Tetragonal La5OsSe4 from first principles

This crystal was modelled from La5RuSe4 (I4/m) by replacing Ru by Os.

How was it computed?
We optimised the atoms and lattice with plane-wave r2SCAN in our DFT code, keeping the symmetry. For comparison we relaxed it with the hybrid HSE06 (our DFT code), PBEsol (our DFT code) and the machine-learned potential PET-OMat-S.

Computing times, on virtual CPUs of a shared AMD EPYC server
Method | k-points | One run
r2SCAN (our DFT code) | 6×6×6 | 2 min on 1 CPU
r2SCAN (VASP) | 6×6×6 | not given
PBEsol (our DFT code) | 6×6×6 | 63 s on 1 CPU
r2SCAN (our DFT code, second run) | 6×6×6 | 85 s on 1 CPU
rMS-RPBEl (VASP) | 6×6×6 | not given
HSE06 (our DFT code) | 6×6×6 | 53 s on 12 CPUs
PET-OMat-S | n/a | under 1 s on 1 CPU
One run is the wall time to compute the 10-atom cell from scratch, at fixed geometry with those k-points, plus any analysis of its bands, orbitals and charges, which differs between methods.

HSE06 tends to make a metal's bands too wide and its moments too large, so a GGA is often nearer to measurement. The density of states is a broadened average over interpolated bands, and can be 20% or more from the value at the Fermi level itself.

Where are the atoms?
The crystal is tetragonal (I4/m). Its primitive cell in fractional coordinates:
a, b, c = 7.492, 7.492, 7.492 Å; α, β, γ = 100.06°, 100.06°, 130.58°
Se 0.0941 0.6953 0.7894
Se 0.9059 0.3047 0.2106
Se 0.3047 0.0941 0.3988
Se 0.6953 0.9059 0.6012
Os 0.5 0.5 0
La 0 0 0
La 0.2267 0.4089 0.6356
La 0.7733 0.5911 0.3644
La 0.5911 0.2267 0.8178
La 0.4089 0.7733 0.1822

What is known of its stability?
At 0 K, PET-OMat-S finds no imaginary vibration in a supercell of 80 atoms.

What does the calculation predict?
Property | Method and value
Formation energy (eV/atom) | r2SCAN gives −1.832, HSE06 gives −1.766, PBEsol gives −1.570, PET-OMat-S gives −1.606
Volume per atom (Å³) | r2SCAN gives 29.01, HSE06 gives 28.79, PBEsol gives 27.41, PET-OMat-S gives 28.68
Bulk modulus (GPa) | PET-OMat-S gives 59
Density of states at E_F (states/eV per atom) | r2SCAN gives 0.76, HSE06 gives 0.57, PBEsol gives 0.94

It has no band gap in r2SCAN. It has none in HSE06 either.